Relaxed structures: Sb6SeTe8

One point defect at a time was put into a sheet of Sb6SeTe8: Sb vacancy (next to 1 Se and 5 Te); Te vacancy (site 2 of 4). The perfect cell has 30 atoms. Its lattice was held, and the atoms relaxed.

A sheet of Sb6SeTe8, relaxed in r2SCAN:
30
Lattice="2.1312 11.0918 0 -8.5249 0 0 0 0 20.4711" pbc="T T F"
Te -6.395 6.216 6.576
Te -2.133 6.216 6.576
Te -4.261 9.875 6.554
Te 0.001 9.875 6.554
Te -4.262 2.378 6.67
Te 0.001 2.378 6.67
Sb -4.262 4.919 8.259
Sb 0 4.919 8.259
Sb -6.39 8.663 8.256
Sb -2.128 8.663 8.256
Sb -6.39 1.16 8.391
Sb -2.128 1.16 8.391
Se -4.262 0 10.236
Se 0 0 10.236
Te -6.394 3.701 10.238
Te -2.131 3.701 10.238
Te -4.262 7.39 10.233
Te 0 7.39 10.233
Sb -4.266 9.932 12.08
Sb -0.003 9.932 12.08
Sb -4.266 2.429 12.215
Sb -0.004 2.429 12.215
Sb -6.394 6.173 12.212
Sb -2.131 6.173 12.212
Te -6.394 8.714 13.801
Te -2.132 8.714 13.801
Te -6.395 1.217 13.917
Te -2.132 1.217 13.917
Te -4.261 4.876 13.895
Te 0.002 4.876 13.895

A sheet of Sb6SeTe8, relaxed in PBEsol:
30
Lattice="2.1037 10.9505 0 -8.4146 0 0 0 0 20.4711" pbc="T T F"
Te -6.313 6.152 6.597
Te -2.106 6.152 6.597
Te -4.206 9.754 6.575
Te 0.002 9.754 6.575
Te -4.207 2.337 6.687
Te 0.001 2.337 6.687
Sb -4.207 4.86 8.27
Sb 0 4.86 8.27
Sb -6.307 8.567 8.299
Sb -2.1 8.567 8.299
Sb -6.308 1.142 8.417
Sb -2.101 1.142 8.417
Se -4.207 0 10.236
Se 0 0 10.236
Te -6.311 3.659 10.239
Te -2.104 3.659 10.239
Te -4.207 7.291 10.232
Te 0 7.291 10.232
Sb -4.21 9.808 12.055
Sb -0.003 9.808 12.055
Sb -4.211 2.384 12.172
Sb -0.004 2.384 12.172
Sb -6.311 6.091 12.201
Sb -2.103 6.091 12.201
Te -6.311 8.613 13.784
Te -2.104 8.613 13.784
Te -6.313 1.197 13.896
Te -2.105 1.197 13.896
Te -4.205 4.798 13.874
Te 0.002 4.798 13.874

A neutral Sb vacancy (next to 1 Se and 5 Te) in a sheet of Sb6SeTe8, 30-atom cell, relaxed in r2SCAN:
29
Lattice="2.1312 11.0918 0 -8.5249 0 0 0 0 20.4711" pbc="T T F"
Te -0.049 2.357 6.619
Te -6.398 6.013 6.615
Te -2.244 6.119 6.637
Te -4.314 9.827 6.589
Te -0.035 9.856 6.607
Te -4.311 2.368 6.691
Sb -0.074 4.878 8.053
Sb -6.371 1.13 8.307
Sb -2.213 8.651 8.339
Sb -2.195 1.094 8.398
Sb -6.436 8.694 8.369
Sb -4.36 4.833 8.493
Se 2.042 10.879 10.075
Se -2.156 11.028 10.108
Te -4.311 7.378 10.28
Te -6.504 3.584 10.409
Te -2.161 3.661 10.404
Te -0.053 7.438 10.36
Sb 0.106 9.957 11.944
Sb -4.424 2.562 12.064
Sb -4.253 9.913 12.237
Sb -6.514 6.146 12.341
Sb -2.173 6.155 12.329
Te -0.473 1.983 12.874
Te -6.441 8.721 13.811
Te -2.152 8.785 13.844
Te -4.345 4.813 13.939
Te -6.621 1.173 14.04
Te -0.077 5.046 14.05

A neutral Sb vacancy (next to 1 Se and 5 Te) in a sheet of Sb6SeTe8, 30-atom cell, relaxed in PBEsol:
29
Lattice="2.1037 10.9505 0 -8.4146 0 0 0 0 20.4711" pbc="T T F"
Te -4.233 9.724 6.606
Te -4.217 2.334 6.743
Te -0.053 2.339 6.718
Te -6.291 5.959 6.681
Te -2.222 6.088 6.687
Te -0.002 9.725 6.653
Sb -0.107 4.844 8.208
Sb -6.32 1.093 8.403
Sb -2.171 8.538 8.362
Sb -6.322 8.572 8.387
Sb -2.141 1.098 8.458
Sb -4.334 4.743 8.486
Se -6.325 10.807 10.143
Se -2.165 10.92 10.207
Te -4.245 7.258 10.306
Te -0.036 7.342 10.336
Te -6.452 3.557 10.377
Te -2.104 3.608 10.388
Sb 0.014 9.825 12.011
Sb -4.419 2.432 12.075
Sb -4.241 9.784 12.109
Sb -6.414 6.06 12.306
Sb -2.16 6.063 12.297
Te -0.444 2.071 12.523
Te -6.374 8.618 13.798
Te -2.1 8.688 13.8
Te -6.518 1.19 13.91
Te -4.287 4.739 13.907
Te -0.085 4.791 13.941

A neutral Te vacancy (site 2 of 4) in a sheet of Sb6SeTe8, 30-atom cell, relaxed in r2SCAN:
29
Lattice="2.1312 11.0918 0 -8.5249 0 0 0 0 20.4711" pbc="T T F"
Te -4.222 2.394 6.544
Te -6.442 6.162 6.55
Te -2.147 6.268 6.571
Te -4.312 9.88 6.575
Te 0.055 2.313 6.66
Sb -4.342 4.854 8.127
Sb 0.066 4.978 8.226
Sb -6.607 9.137 8.214
Sb -1.764 0.801 8.277
Sb -6.223 1.251 8.259
Sb -2.313 8.518 8.384
Te -4.305 7.428 10.131
Se -6.357 11.06 10.108
Te -6.373 3.722 10.19
Te 0 7.416 10.233
Te -2.139 3.65 10.261
Se -4.314 0.012 10.479
Sb -2.225 6.088 11.969
Sb -4.248 2.426 12.158
Sb -0.02 9.865 12.246
Sb -4.08 9.999 12.176
Sb -0.024 2.477 12.31
Sb -6.469 6.16 12.394
Te -4.249 4.934 13.876
Te -0.05 4.861 13.922
Te -6.463 8.616 13.945
Te -2.126 8.719 13.856
Te -6.359 1.246 13.968
Te -2.117 1.271 13.967

A neutral Te vacancy (site 2 of 4) in a sheet of Sb6SeTe8, 30-atom cell, relaxed in PBEsol:
29
Lattice="2.1037 10.9505 0 -8.4146 0 0 0 0 20.4711" pbc="T T F"
Te -2.115 6.205 6.634
Te -6.342 6.251 6.642
Te -4.234 9.745 6.642
Te -4.133 2.281 6.711
Te 0.004 2.278 6.715
Sb -4.224 4.835 8.242
Sb 0.008 4.882 8.229
Sb -6.501 8.804 8.276
Sb -1.975 0.914 8.413
Sb -6.25 1.162 8.394
Sb -2.172 8.548 8.433
Te -4.266 7.354 10.141
Te -2.093 3.586 10.189
Te -6.308 3.69 10.232
Te 0.027 7.3 10.244
Se -8.391 0.003 10.26
Se -2.093 10.944 10.302
Sb -4.197 2.379 12.129
Sb -2.153 6.052 12.051
Sb -4.15 9.818 12.104
Sb 0.004 9.798 12.082
Sb -0.005 2.382 12.187
Sb -6.342 6.067 12.268
Te -4.165 4.805 13.842
Te -0.04 4.803 13.843
Te -6.293 8.609 13.807
Te -2.091 8.566 13.763
Te -6.276 1.215 13.903
Te -2.108 1.234 13.899
